Relaxed structures: Ba2BiSbO6

Biaxial strain was applied to Ba2BiSbO6 in the (001) plane. Positive strain is tensile. The atoms and the rest of the lattice relaxed, so that the only stress is the imposed one.

Ba2BiSbO6 (Fm-3m), unstable to distortion according to a learned potential, relaxed in r2SCAN (VASP):
{"group": "Fm-3m", "cell": {"a": 8.581}, "sites": [["Ba", "8c", 0.25, 0.25, 0.25], ["Bi", "4b", 0, 0, 0.5], ["O", "24e", 0, 0, 0.2322], ["Sb", "4a", 0, 0, 0]]}

Ba2BiSbO6 (Fm-3m), unstable to distortion according to a learned potential, relaxed in PBEsol+D3 (SIESTA):
{"group": "Fm-3m", "cell": {"a": 8.583}, "sites": [["Ba", "8c", 0.25, 0.25, 0.25], ["Bi", "4b", 0, 0, 0.5], ["O", "24e", 0, 0, 0.235], ["Sb", "4a", 0, 0, 0]]}

Ba2BiSbO6 (Fm-3m), -1.2% biaxial strain in the (001) plane, relaxed in r2SCAN (VASP):
{"group": "I4/mmm", "cell": {"a": 5.995, "c": 8.639}, "sites": [["Ba", "4d", 0, 0.5, 0.25], ["Bi", "2b", 0, 0, 0.5], ["O", "4e", 0, 0, 0.2317], ["O", "8h", 0.2329, 0.2329, 0], ["Sb", "2a", 0, 0, 0]]}

Ba2BiSbO6 (Fm-3m), -1.2% biaxial strain in the (001) plane, relaxed in PBE (VASP):
{"group": "I4/mmm", "cell": {"a": 6.049, "c": 8.718}, "sites": [["Ba", "4d", 0, 0.5, 0.25], ["Bi", "2b", 0, 0, 0.5], ["O", "4e", 0, 0, 0.2326], ["O", "8h", 0.2337, 0.2337, 0], ["Sb", "2a", 0, 0, 0]]}

Ba2BiSbO6 (Fm-3m), -1.2% biaxial strain in the (001) plane, relaxed in PBEsol+D3 (SIESTA):
{"group": "I4/mmm", "cell": {"a": 5.996, "c": 8.632}, "sites": [["Ba", "4d", 0, 0.5, 0.25], ["Bi", "2b", 0, 0, 0.5], ["O", "4e", 0, 0, 0.2347], ["O", "8h", 0.2354, 0.2354, 0], ["Sb", "2a", 0, 0, 0]]}

Ba2BiSbO6 (Fm-3m), +1.2% biaxial strain in the (001) plane, relaxed in r2SCAN (VASP):
{"group": "I4/mmm", "cell": {"a": 6.141, "c": 8.527}, "sites": [["Ba", "4d", 0, 0.5, 0.25], ["Bi", "2b", 0, 0, 0.5], ["O", "4e", 0, 0, 0.2327], ["O", "8h", 0.2315, 0.2315, 0], ["Sb", "2a", 0, 0, 0]]}

Ba2BiSbO6 (Fm-3m), +1.2% biaxial strain in the (001) plane, relaxed in PBE (VASP):
{"group": "I4/mmm", "cell": {"a": 6.196, "c": 8.605}, "sites": [["Ba", "4d", 0, 0.5, 0.25], ["Bi", "2b", 0, 0, 0.5], ["O", "4e", 0, 0, 0.2336], ["O", "8h", 0.2324, 0.2324, 0], ["Sb", "2a", 0, 0, 0]]}

Ba2BiSbO6 (Fm-3m), +1.2% biaxial strain in the (001) plane, relaxed in PBEsol+D3 (SIESTA):
{"group": "I4/mmm", "cell": {"a": 6.142, "c": 8.535}, "sites": [["Ba", "4d", 0, 0.5, 0.25], ["Bi", "2b", 0, 0, 0.5], ["O", "4e", 0, 0, 0.2353], ["O", "8h", 0.2345, 0.2345, 0], ["Sb", "2a", 0, 0, 0]]}

Ba2BiSbO6 (Fm-3m), +2.4% biaxial strain in the (001) plane, relaxed in r2SCAN (VASP):
{"group": "I4/mmm", "cell": {"a": 6.213, "c": 8.478}, "sites": [["Ba", "4d", 0, 0.5, 0.25], ["Bi", "2b", 0, 0, 0.5], ["O", "4e", 0, 0, 0.2332], ["O", "8h", 0.2307, 0.2307, 0], ["Sb", "2a", 0, 0, 0]]}

Ba2BiSbO6 (Fm-3m), +2.4% biaxial strain in the (001) plane, relaxed in PBE (VASP):
{"group": "I4/mmm", "cell": {"a": 6.27, "c": 8.556}, "sites": [["Ba", "4d", 0, 0.5, 0.25], ["Bi", "2b", 0, 0, 0.5], ["O", "4e", 0, 0, 0.234], ["O", "8h", 0.2317, 0.2317, 0], ["Sb", "2a", 0, 0, 0]]}

Ba2BiSbO6 (Fm-3m), +2.4% biaxial strain in the (001) plane, relaxed in PBEsol+D3 (SIESTA):
{"group": "I4/mmm", "cell": {"a": 6.215, "c": 8.492}, "sites": [["Ba", "4d", 0, 0.5, 0.25], ["Bi", "2b", 0, 0, 0.5], ["O", "4e", 0, 0, 0.2355], ["O", "8h", 0.2341, 0.2341, 0], ["Sb", "2a", 0, 0, 0]]}

Ba2BiSbO6 (Fm-3m), +2.4% biaxial strain in the (001) plane, other dimensions held, relaxed in r2SCAN (VASP):
{"group": "I4/mmm", "cell": {"a": 6.213, "c": 8.581}, "sites": [["Ba", "4d", 0, 0.5, 0.25], ["Bi", "2b", 0, 0, 0.5], ["O", "4e", 0, 0, 0.2325], ["O", "8h", 0.2308, 0.2308, 0], ["Sb", "2a", 0, 0, 0]]}

Ba2BiSbO6 (Fm-3m), +2.4% biaxial strain in the (001) plane, other dimensions held, relaxed in PBE (VASP):
{"group": "I4/mmm", "cell": {"a": 6.27, "c": 8.659}, "sites": [["Ba", "4d", 0, 0.5, 0.25], ["Bi", "2b", 0, 0, 0.5], ["O", "4e", 0, 0, 0.2334], ["O", "8h", 0.2317, 0.2317, 0], ["Sb", "2a", 0, 0, 0]]}

Ba2BiSbO6 (Fm-3m), +2.4% biaxial strain in the (001) plane, other dimensions held, relaxed in PBEsol+D3 (SIESTA):
{"group": "I4/mmm", "cell": {"a": 6.215, "c": 8.583}, "sites": [["Ba", "4d", 0, 0.5, 0.25], ["Bi", "2b", 0, 0, 0.5], ["O", "4e", 0, 0, 0.2352], ["O", "8h", 0.234, 0.234, 0], ["Sb", "2a", 0, 0, 0]]}
